IrNbS (Pmn21)

IrNbS was built from IrSbS (Pmn21; itself made from CoSbS by substitution) by replacing Sb by Nb.

Method
Structure relaxed by LDA in the program GPAW. Also run on that structure: G0W0@PBEsol (VASP). Relaxed separately: the machine-learned potential PET-MAD-S 1.6+D3(BJ).

Computing times, on virtual CPUs of a shared server
Method | k-points | One run
LDA (GPAW) | 6×5×4 | 2 min on 2 CPUs
r2SCAN (VASP) | 6×5×4 | not given
HSE06@PBE (GPAW) | 4×3×2 | 92 s on 2 CPUs
G0W0@PBEsol (VASP) | 3×2×2 | not given
PET-MAD-S 1.6+D3(BJ) | n/a | under 1 s on 1 CPU
One run is the wall time to compute the 6-atom cell from scratch, at fixed geometry with those k-points, plus any analysis of its bands, orbitals and charges, which differs between methods.

The cell's proportions changed by 24% as it relaxed. The G0W0@PBEsol k-mesh misses a band edge, which was reached by a step of 0.21 eV along the LDA bands. Spin-orbit coupling is left out of the properties listed below, though the crystal holds Ir. The formation energy's elemental references include the S8 molecule. In LDA, the conduction edge lies off the points of symmetry and was only roughly located, which at times puts the electron mass 10% or more off.

Structure
The crystal is orthorhombic (Pmn21). Its primitive cell in POSCAR format:
IrNbS
1.0
3.9919 0 0
0 5.1254 0
0 0 5.0961
S Nb Ir
2 2 2
Direct
0.5 0.4935 0.0789
0 0.5065 0.5789
0 0.0487 0.4685
0.5 0.9513 0.9685
0 0.2384 0.9603
0.5 0.7616 0.4603

Properties
Property | Method and value
Band gap (eV) | LDA gives 0.37, G0W0@PBEsol gives 0.73
Formation energy (eV/atom) | LDA gives −0.529, PET-MAD-S 1.6+D3(BJ) gives −0.514
Volume per atom (Å³) | LDA gives 17.38, PET-MAD-S 1.6+D3(BJ) gives 17.88
Bulk modulus (GPa) | PET-MAD-S 1.6+D3(BJ) gives 157
Harmonic-mean electron mass (m_e) | LDA gives 0.614

In LDA the gap is indirect; the valence edge is mainly Ir d, Nb d and S p; the conduction edge is mainly Nb d and Ir d.

Stability
At 0 K, PET-MAD-S 1.6+D3(BJ) finds no imaginary vibration in a supercell of 48 atoms.